Magnetic moments of Fe3Co2NiB2 (P21)

The starting structure is that of Fe3Co3B2 (P21), with the Co on one of its sites replaced by Ni.

Method
VASP relaxed the atoms and the lattice in PBE, with PBE PAW potentials (B, Fe_pv, Co, Ni_pv), a 520 eV cutoff, Gaussian smearing of 0.1 eV and 6×5×4 k-points along the computed cell's own vectors. The spins are collinear and spin–orbit coupling is left out, so no moment has an orbital part. An atom's moment is the part within a sphere round it, so the atoms' moments needn't add up to the cell's. In a test, such moments on V to Ni lay typically 0.2 to 0.4 μB from measured ordered moments. In a test, a search of spin orders like the one below ended with antiparallel spins for three in four known antiferromagnets, and with parallel ones for seven in eight ferromagnets.

Computing times, on virtual CPUs of a shared Intel Xeon server
Method | k-points | Work | Runs | Total CPU time
PBE (VASP) | 6×5×4 | 1 cell of 16 atoms, relaxed | 4 | 14 h
A total includes any relaxation, mostly from another method's geometry, and further runs for band edges, spin states, other properties or references, whose cells and meshes can differ.

The PBE formation energy is against the pure elements, each relaxed by the same method, and has no fitted corrections. In a test on known compounds, such values lay typically 0.05 eV per atom from measured enthalpies, and over 0.18 in one case of ten. It doesn't show whether the crystal is stable against other compounds.

Structure
The crystal is monoclinic, P21 (No. 4), with a = 4.415 Å, b = 5.265 Å, c = 6.614 Å, β = 90.4°. These and the sites are of the conventional cell, and the computed one has 16 atoms.

Element | Site | Position | Spin moment in PBE (μB)
B | 2a | 0.1717, 0.1150, 0.5038 | −0.12
B | 2a | 0.3258, 0.8839, 0.0012 | −0.10
Fe | 2a | 0.9005, 0.3180, 0.3023 | 2.09
Fe | 2a | 0.3788, 0.4763, 0.5003 | 2.36
Fe | 2a | 0.8822, 0.0249, 0.0004 | 2.32
Co | 2a | 0.1049, 0.8197, 0.3081 | 1.15
Co | 2a | 0.3983, 0.1817, 0.8051 | 1.21
Ni | 2a | 0.4009, 0.1806, 0.1881 | 0.40

Results
Net spin moment of the 16-atom cell: PBE gives 18.34 μB
Formation energy: PBE gives −0.213 eV/atom
Volume: PBE gives 9.61 Å³ per atom

In PBE the state given has parallel spins, and no gap or one of under 0.1 eV. Its spins started with sizes of 3 μB on Fe, 2.5 μB on Co and 1.5 μB on Ni. The crystal was first relaxed from a start with parallel spins, and two other patterns of signs were then tried at that geometry. The first state is the one given. The nearest other had antiparallel spins that cancel, and lay 113 meV per atom of Co, Fe or Ni above it. An order that wasn't tried may lie lower. The relaxation kept the symmetry of the atoms and their starting spins. Any distortions of under 0.02 Å were then averaged out.